Relaxed structures: Sr2Ni2SiGe

One point defect at a time was put into Sr2Ni2SiGe: Si vacancy; Ni vacancy (next to 1 Ge and 2 Si); Ge vacancy. The perfect cell has 24 atoms. Its lattice was held, and the atoms relaxed.

A neutral Si vacancy in Sr2Ni2SiGe (Pmm2), 24-atom cell, relaxed in PBEsol:
{"group": "Fmm2", "cell": {"a": 9.233, "b": 15.986, "c": 13.858}, "sites": [["Ge", "8c", 0, 0.1255, 0.6706], ["Ge", "8c", 0, 0.1264, 0.1616], ["Ni", "4a", 0, 0, 0.0804], ["Ni", "4a", 0, 0, 0.5935], ["Ni", "8c", 0, 0.1228, 0.8386], ["Ni", "8c", 0, 0.1412, 0.3274], ["Ni", "8c", 0, 0.2472, 0.5794], ["Si", "4a", 0, 0, 0.9184], ["Si", "8c", 0, 0.245, 0.9189], ["Sr", "8b", 0.25, 0.25, 0.2506], ["Sr", "8d", 0.2434, 0, 0.2514], ["Sr", "16e", 0.2431, 0.1242, 0.4989]]}

A neutral Ni vacancy (next to 1 Ge and 2 Si) in Sr2Ni2SiGe (Pmm2), 24-atom cell, relaxed in PBEsol:
{"group": "Fmm2", "cell": {"a": 9.233, "b": 15.986, "c": 13.858}, "sites": [["Ge", "4a", 0, 0, 0.0192], ["Ge", "4a", 0, 0, 0.5392], ["Ge", "8c", 0, 0.2498, 0.5473], ["Ni", "4a", 0, 0, 0.7064], ["Ni", "8c", 0, 0.1265, 0.4571], ["Ni", "8c", 0, 0.1295, 0.9535], ["Ni", "8c", 0, 0.2438, 0.7154], ["Si", "8c", 0, 0.1193, 0.792], ["Si", "8c", 0, 0.1366, 0.2969], ["Sr", "8b", 0.25, 0.25, 0.3778], ["Sr", "8d", 0.2375, 0, 0.3702], ["Sr", "16e", 0.2457, 0.1248, 0.1254]]}

A neutral Ge vacancy in Sr2Ni2SiGe (Pmm2), 24-atom cell, relaxed in PBEsol:
{"group": "Fmm2", "cell": {"a": 9.233, "b": 15.986, "c": 13.858}, "sites": [["Ge", "4a", 0, 0, 0.044], ["Ge", "8c", 0, 0.2464, 0.0463], ["Ni", "4a", 0, 0, 0.2126], ["Ni", "4a", 0, 0, 0.7266], ["Ni", "8c", 0, 0.1241, 0.956], ["Ni", "8c", 0, 0.1395, 0.4434], ["Ni", "8c", 0, 0.2471, 0.7134], ["Si", "8c", 0, 0.1254, 0.7946], ["Si", "8c", 0, 0.126, 0.2838], ["Sr", "8b", 0.25, 0.25, 0.3749], ["Sr", "8d", 0.2415, 0, 0.3758], ["Sr", "16e", 0.2417, 0.1235, 0.6244]]}
